Orthorhombic MnFe2Co from first principles

This crystal was derived from MnFe3 (P4/mmm; itself made from Fe by substitution) by replacing 33.3% of the Fe by Co in an ordered pattern.

How was it computed?
GPAW relaxed the cell in PBEsol, with GPAW's PBE PAW data sets, plane waves to 650 eV, Gaussian smearing of 0.1 eV. A copy was also relaxed with the machine-learned potential MACE-MPA-0.

Computing times, on virtual CPUs of a shared server
Method | k-points | One run
PBEsol (GPAW) | 9×9×9 | 7.5 min on 8 CPUs
MACE-MPA-0 | n/a | under 1 s on 1 CPU
One run is the wall time to compute the 8-atom cell from scratch, at fixed geometry with those k-points, plus any analysis of its bands, orbitals and charges, which differs between methods.

The density of states is a broadened average over interpolated bands, and can be 20% or more from the value at the Fermi level itself. The formation energy's elemental references include antiferromagnetic fcc Mn. The spins were started parallel, and another order may lie lower.

Where are the atoms?
data_MnFe2Co
_symmetry_space_group_name_H-M 'Imma'
_symmetry_Int_Tables_number 74
_cell_length_a 5.571
_cell_length_b 5.617
_cell_length_c 5.626
_cell_angle_alpha 90
_cell_angle_beta 90
_cell_angle_gamma 90
loop_
_atom_site_label
_atom_site_fract_x
_atom_site_fract_y
_atom_site_fract_z
Mn1 0.25 0.25 0.25
Fe1 0.25 0.25 0.75
Fe2 0 0 0.5
Co1 0 0 0

What does the calculation predict?
Property | PBEsol | MACE-MPA-0
Formation energy (eV/atom) | 0.047 | 0.019
Spin moment per atom (μB) | 1.99 | n/a
Volume per atom (Å³) | 11.00 | 11.63
Bulk modulus (GPa) | n/a | 162
Density of states within 0.4 eV of E_F (states/eV per atom) | 1.01 | n/a

It has no band gap in PBEsol, and the states at the Fermi level are mainly Fe d and Mn d.

What is known of its stability?
At 0 K, MACE-MPA-0 finds no imaginary vibration in a supercell of 64 atoms. In PBEsol it is unstable against its elements.